Relaxed structures: NbRu

In NbRu, every Nb atom was replaced by Si, Ti or Ta. Each began in the structure of NbRu, and the atoms and the lattice relaxed within its symmetry.

NbRu (R-3m), unstable to distortion according to a learned potential, relaxed in PW91 (SIESTA):
{"group": "R-3m", "cell": {"a": 2.887, "c": 13.381}, "sites": [["Nb", "3a", 0, 0, 0], ["Ru", "3b", 0, 0, 0.5]]}

SiRu (R-3m), relaxed in PBEsol (VASP):
{"group": "R-3m", "cell": {"a": 2.812, "c": 11.307}, "sites": [["Ru", "3b", 0, 0, 0.5], ["Si", "3a", 0, 0, 0]]}

SiRu (R-3m), relaxed in PW91 (SIESTA):
{"group": "R-3m", "cell": {"a": 2.86, "c": 11.422}, "sites": [["Ru", "3b", 0, 0, 0.5], ["Si", "3a", 0, 0, 0]]}

TiRu (R-3m), relaxed in PBEsol (VASP):
{"group": "R-3m", "cell": {"a": 2.91, "c": 11.898}, "sites": [["Ru", "3b", 0, 0, 0.5], ["Ti", "3a", 0, 0, 0]]}

TiRu (R-3m), relaxed in PW91 (SIESTA):
{"group": "R-3m", "cell": {"a": 2.957, "c": 12.014}, "sites": [["Ru", "3b", 0, 0, 0.5], ["Ti", "3a", 0, 0, 0]]}

TaRu (R-3m), relaxed in PW91 (SIESTA):
{"group": "R-3m", "cell": {"a": 2.981, "c": 12.756}, "sites": [["Ru", "3b", 0, 0, 0.5], ["Ta", "3a", 0, 0, 0]]}
